Trigonal Zn4C3 from first principles

This crystal was modelled from Ga4C3 (R3m; itself made from Al4C3 by substitution) by replacing Ga by Zn.

Method
We optimised the atoms and lattice with plane-wave PBE in VASP, keeping the symmetry. For comparison we relaxed it with the machine-learned potential PET-OMAD-S.

Computing times, on virtual CPUs of a shared server
Method | k-points | One run
PBE (VASP) | 12×12×12 | 3.4 min on 2 CPUs
PET-OMAD-S | n/a | under 1 s on 1 CPU
One run is the wall time to compute the 7-atom cell from scratch, at fixed geometry with those k-points, plus any analysis of its bands, orbitals and charges, which differs between methods.

The density of states is a broadened average over interpolated bands, and can be 20% or more from the value at the Fermi level itself. The formation energy's elemental references include diamond-cubic C.

Properties
Method | Formation energy (eV/atom) | Volume per atom (Å³) | Bulk modulus (GPa) | Density of states at E_F (states/eV per atom)
PBE | 1.138 | 12.63 | n/a | 0.62
PET-OMAD-S | 1.159 | 11.96 | 130 | n/a

It has no band gap in PBE.

Stability
At 0 K, PET-OMAD-S finds no imaginary vibration in a supercell of 28 atoms. In PBE it is unstable against its elements.

Structure
The crystal is trigonal (R-3m). Its primitive cell in POSCAR format:
Zn4C3
1.0
1.7298 2.996 0
-1.7298 2.996 0
0 -1.9973 8.5321
C Zn
3 4
Direct
0.2192 0.2192 0.6577
0.7816 0.7816 0.3448
0.0004 0.0004 0.0013
0.2982 0.2982 0.8945
0.8713 0.8713 0.6139
0.7027 0.7027 0.1081
0.1296 0.1296 0.3886